Relaxed structures: PbO2

In PbO2, every O atom was replaced by S or Se. Each began in the structure of PbO2, and the atoms and the lattice relaxed within its symmetry.

PbS2 (P42/mnm), unstable to distortion according to a learned potential, relaxed in r2SCAN (VASP):
{"group": "P4_2/mnm", "cell": {"a": 6.353, "c": 3.961}, "sites": [["Pb", "2a", 0, 0, 0], ["S", "4f", 0.1938, 0.8062, 0.5]]}

PbS2 (P42/mnm), unstable to distortion according to a learned potential, relaxed in PBEsol (VASP):
{"group": "P4_2/mnm", "cell": {"a": 6.282, "c": 3.975}, "sites": [["Pb", "2a", 0, 0, 0], ["S", "4f", 0.1949, 0.8051, 0.5]]}

PbS2 (P42/mnm), unstable to distortion according to a learned potential, relaxed in LDA (SIESTA):
{"group": "P4_2/mnm", "cell": {"a": 6.231, "c": 4.034}, "sites": [["Pb", "2a", 0, 0, 0], ["S", "4f", 0.1956, 0.8044, 0.5]]}

PbSe2 (P42/mnm), unstable to distortion according to a learned potential, relaxed in r2SCAN (VASP):
{"group": "P4_2/mnm", "cell": {"a": 6.668, "c": 4.187}, "sites": [["Pb", "2a", 0, 0, 0], ["Se", "4f", 0.1959, 0.8041, 0.5]]}

PbSe2 (P42/mnm), unstable to distortion according to a learned potential, relaxed in PBEsol (VASP):
{"group": "P4_2/mnm", "cell": {"a": 6.592, "c": 4.197}, "sites": [["Pb", "2a", 0, 0, 0], ["Se", "4f", 0.1972, 0.8028, 0.5]]}

PbSe2 (P42/mnm), unstable to distortion according to a learned potential, relaxed in LDA (SIESTA):
{"group": "P4_2/mnm", "cell": {"a": 6.492, "c": 4.287}, "sites": [["Pb", "2a", 0, 0, 0], ["Se", "4f", 0.1967, 0.8033, 0.5]]}
